Relaxed structures: Ga6Al2N3As5

One point defect at a time was put into Ga6Al2N3As5: N vacancy (site 1 of 3); Ga vacancy (site 4 of 6); As interstitial. The perfect cell has 32 atoms. Its lattice was held, and the atoms relaxed.

Ga6Al2N3As5 (P1), relaxed in r2SCAN:
32
Lattice="0 7.3629 0 0.5476 3.6814 -6.3736 -12.0294 -1.8407 -0.0224" pbc="T T T"
Ga 0.429 3.682 -6.155
As -9.215 5.523 -6.215
Ga 0.429 7.363 -6.155
As -9.215 9.204 -6.215
Ga -2.052 5.524 -5.436
Ga -2.052 9.205 -5.436
N -0.099 5.523 -5.257
N -0.099 9.204 -5.257
Al -5.815 3.681 -5.221
Al -5.815 7.363 -5.221
As -3.381 3.683 -4.706
As -3.381 7.364 -4.706
Ga -8.831 1.841 -3.806
As -6.44 1.841 -3.784
Ga -8.831 5.522 -3.806
As -6.44 5.522 -3.784
Ga -11.495 3.682 -3.339
Ga -11.495 7.363 -3.339
N -9.502 3.682 -3.025
N -9.502 7.363 -3.025
Ga -2.927 3.678 -2.433
Ga -2.927 7.36 -2.433
As -0.536 3.682 -2.192
As -0.536 7.363 -2.192
Al -6.145 1.841 -1.352
Al -6.145 5.522 -1.352
As -3.711 1.838 -1.203
As -3.711 5.519 -1.203
Ga -8.876 0 -1.098
Ga -8.876 3.682 -1.098
N -6.834 0 -0.716
N -6.834 3.681 -0.716

Ga6Al2N3As5 (P1), relaxed in PBEsol:
32
Lattice="0 7.3458 0 0.5419 3.6729 -6.3642 -12.0055 -1.8364 -0.0311" pbc="T T T"
As -9.19 5.51 -6.214
As -9.19 9.183 -6.214
Ga 0.43 3.673 -6.139
Ga 0.43 7.346 -6.139
Ga -2.03 5.509 -5.395
Ga -2.03 9.182 -5.395
Al -5.82 3.673 -5.252
Al -5.82 7.346 -5.252
N -0.085 5.509 -5.242
N -0.085 9.182 -5.242
As -3.391 3.673 -4.705
As -3.391 7.346 -4.705
Ga -8.809 1.837 -3.803
As -6.404 1.836 -3.796
Ga -8.809 5.509 -3.803
As -6.404 5.509 -3.796
Ga -11.466 3.673 -3.336
Ga -11.466 7.346 -3.336
N -9.48 3.673 -3.037
N -9.48 7.346 -3.037
Ga -2.945 3.672 -2.42
Ga -2.945 7.345 -2.42
As -0.549 3.673 -2.183
As -0.549 7.346 -2.183
Al -6.15 1.836 -1.357
Al -6.15 5.509 -1.357
As -3.715 1.836 -1.166
As -3.715 5.509 -1.166
Ga -8.863 0 -1.121
Ga -8.863 3.673 -1.121
N -6.834 0 -0.754
N -6.834 3.673 -0.754

A neutral N vacancy (site 1 of 3) in Ga6Al2N3As5 (P1), 32-atom cell, relaxed in r2SCAN:
31
Lattice="0 7.3629 0 0.5476 3.6814 -6.3736 -12.0294 -1.8407 -0.0224" pbc="T T T"
Ga 0.44 3.651 -6.256
Ga 0.415 7.395 -6.266
As -9.22 5.509 -6.227
As -9.194 9.217 -6.219
Ga -2.02 5.51 -5.46
N -0.073 5.516 -5.409
Ga -2.073 9.216 -5.445
N -0.121 9.212 -5.308
Al -5.89 3.686 -5.158
Al -5.789 7.357 -5.063
As -3.42 3.698 -4.718
As -3.347 7.346 -4.692
Ga -9.059 5.587 -3.757
Ga -9.044 1.783 -3.748
As -6.583 1.858 -3.722
As -6.606 5.504 -3.721
Ga -11.141 3.679 -3.605
Ga -11.586 7.368 -3.348
N -9.598 7.368 -3.01
Ga -2.885 3.707 -2.445
Ga -2.84 7.333 -2.419
As -0.496 3.8 -2.302
As -0.459 7.246 -2.288
Al -6.117 1.827 -1.311
Al -6.153 5.535 -1.309
As -3.667 1.836 -1.245
As -3.731 5.523 -1.219
Ga -8.873 0.004 -1.123
Ga -8.674 3.674 -0.792
N -6.836 0.006 -0.675
N -6.723 3.673 -0.578

A neutral N vacancy (site 1 of 3) in Ga6Al2N3As5 (P1), 32-atom cell, relaxed in PBEsol:
31
Lattice="0 7.3458 0 0.5419 3.6729 -6.3642 -12.0055 -1.8364 -0.0311" pbc="T T T"
Ga 0.463 3.641 -6.228
As -9.173 5.565 -6.184
Ga 0.443 7.379 -6.235
As -9.149 9.126 -6.182
Ga -2 5.507 -5.434
N -0.06 5.506 -5.402
Ga -2.049 9.187 -5.405
N -0.106 9.189 -5.278
Al -5.888 3.677 -5.18
Al -5.854 7.337 -5.137
As -3.423 3.694 -4.717
As -3.394 7.327 -4.701
Ga -9.007 1.778 -3.701
As -6.545 1.847 -3.728
As -6.567 5.494 -3.723
Ga -9.022 5.579 -3.708
Ga -11.103 3.672 -3.628
Ga -11.556 7.353 -3.337
N -9.58 7.352 -2.956
Ga -2.892 3.705 -2.436
Ga -2.853 7.306 -2.426
As -0.497 3.812 -2.284
As -0.464 7.211 -2.277
Al -6.124 1.825 -1.308
Al -6.166 5.516 -1.3
As -3.659 1.827 -1.219
As -3.731 5.513 -1.174
Ga -8.898 0.005 -1.054
Ga -8.701 3.662 -1.118
N -6.841 0.006 -0.693
N -6.726 3.661 -0.653

A neutral Ga vacancy (site 4 of 6) in Ga6Al2N3As5 (P1), 32-atom cell, relaxed in r2SCAN:
31
Lattice="0 7.3629 0 0.5476 3.6814 -6.3736 -12.0294 -1.8407 -0.0224" pbc="T T T"
As -9.326 5.526 -6.373
As -9.216 9.207 -6.29
Ga 0.414 3.679 -6.208
Ga 0.28 7.374 -6.213
Al -6.125 3.661 -5.346
Ga -2.076 5.391 -5.266
N -0.096 5.547 -5.305
Al -5.722 7.356 -5.314
N -0.12 9.185 -5.31
Ga -2.099 9.346 -5.182
As -3.348 7.337 -4.627
Ga -8.805 1.848 -3.893
As -6.376 1.816 -3.855
Ga -8.843 5.511 -3.946
As -6.414 5.525 -3.882
As -2.75 3.684 -3.573
Ga -11.475 3.699 -3.409
Ga -11.493 7.354 -3.421
N -9.477 3.688 -3.11
N -9.495 7.351 -3.143
As -0.62 3.688 -2.344
Ga -3.005 7.335 -2.308
As -0.564 7.364 -2.236
Al -6.098 1.857 -1.393
Al -6.128 5.506 -1.392
Ga -8.931 0.004 -1.225
Ga -8.861 3.682 -1.172
As -3.664 1.919 -1.106
As -3.745 5.491 -0.975
N -6.901 0.012 -0.837
N -6.831 3.673 -0.79

A neutral Ga vacancy (site 4 of 6) in Ga6Al2N3As5 (P1), 32-atom cell, relaxed in PBEsol:
31
Lattice="0 7.3458 0 0.5419 3.6729 -6.3642 -12.0055 -1.8364 -0.0311" pbc="T T T"
As -9.2 9.19 -6.298
Ga 0.409 3.673 -6.181
Ga 0.266 7.344 -6.164
Al -5.829 3.67 -5.454
Al -5.702 7.348 -5.393
N -0.109 5.516 -5.267
N -0.12 9.174 -5.279
Ga -2.078 5.356 -5.135
Ga -2.089 9.333 -5.146
As -3.365 7.344 -4.542
Ga -8.804 5.493 -3.975
As -6.365 5.501 -3.957
As -6.301 1.847 -3.921
Ga -8.749 1.861 -3.912
As -2.823 3.671 -3.493
Ga -11.446 3.68 -3.397
Ga -11.446 7.338 -3.418
N -9.462 7.338 -3.165
N -9.463 3.685 -3.131
As -0.685 3.667 -2.288
Ga -3.104 7.346 -2.194
As -0.631 7.349 -2.213
Al -6.146 5.498 -1.469
Al -6.134 1.847 -1.449
Ga -8.888 -0.003 -1.248
Ga -8.857 3.678 -1.202
As -3.74 1.972 -0.954
As -3.75 5.365 -0.971
N -6.878 0.002 -0.929
N -6.845 3.67 -0.872
As -9.86 1.833 -0.03

A neutral As interstitial in Ga6Al2N3As5 (P1), 32-atom cell, relaxed in r2SCAN:
33
Lattice="0 7.3629 0 0.5476 3.6814 -6.3736 -12.0294 -1.8407 -0.0224" pbc="T T T"
N -5.927 8.246 -6.379
As -9.339 5.472 -6.252
Ga 0.468 3.662 -6.16
Ga 0.326 7.283 -6.207
As -9.186 9.184 -6.221
Ga -2.126 5.405 -5.478
Ga -2.028 9.195 -5.503
N -0.2 5.442 -5.366
N -0.085 9.207 -5.305
Al -5.874 3.698 -5.131
As -3.456 3.594 -4.752
Al -5.514 7.503 -4.797
As -3.158 7.325 -4.644
Ga -8.886 5.561 -3.855
Ga -8.881 1.791 -3.818
As -6.481 5.578 -3.703
As -6.514 1.969 -3.577
Ga -11.628 3.631 -3.514
Ga -11.494 7.373 -3.396
N -9.688 3.643 -3.255
N -9.509 7.371 -3.043
Ga -2.969 3.719 -2.497
Ga -2.651 7.394 -2.412
As -0.588 3.659 -2.262
As -0.332 7.339 -2.204
Al -5.887 1.35 -1.333
As -3.589 1.836 -1.278
Ga -9.484 3.659 -1.328
As -3.591 5.599 -1.29
Al -5.993 5.769 -1.253
Ga -8.882 -0.015 -1.119
As -7.16 3.267 -1.04
N -6.855 -0.046 -0.624

A neutral As interstitial in Ga6Al2N3As5 (P1), 32-atom cell, relaxed in PBEsol:
33
Lattice="0 7.3458 0 0.5419 3.6729 -6.3642 -12.0055 -1.8364 -0.0311" pbc="T T T"
As -9.32 5.477 -6.264
N -5.947 8.24 -6.344
Ga 0.314 7.261 -6.203
As -9.142 9.18 -6.208
Ga 0.485 3.646 -6.141
Ga -2.108 5.352 -5.459
Ga -2.008 9.148 -5.504
N -0.189 5.42 -5.364
N -0.073 9.183 -5.299
Al -5.921 3.641 -5.145
As -3.491 3.544 -4.79
Al -5.507 7.465 -4.778
As -3.145 7.28 -4.643
Ga -8.875 5.545 -3.859
Ga -8.848 1.791 -3.804
As -6.469 5.529 -3.703
As -6.48 1.953 -3.52
Ga -11.599 3.612 -3.527
Ga -11.47 7.353 -3.404
N -9.659 3.644 -3.277
N -9.492 7.356 -3.058
Ga -2.994 3.772 -2.538
Ga -2.636 7.434 -2.412
As -0.61 3.65 -2.271
As -0.314 7.312 -2.192
Al -5.839 1.339 -1.272
As -3.555 1.898 -1.265
Ga -9.495 3.678 -1.349
As -3.591 5.637 -1.287
Al -6 5.744 -1.261
Ga -8.868 0.001 -1.147
As -7.166 3.248 -1.023
N -6.878 -0.053 -0.647
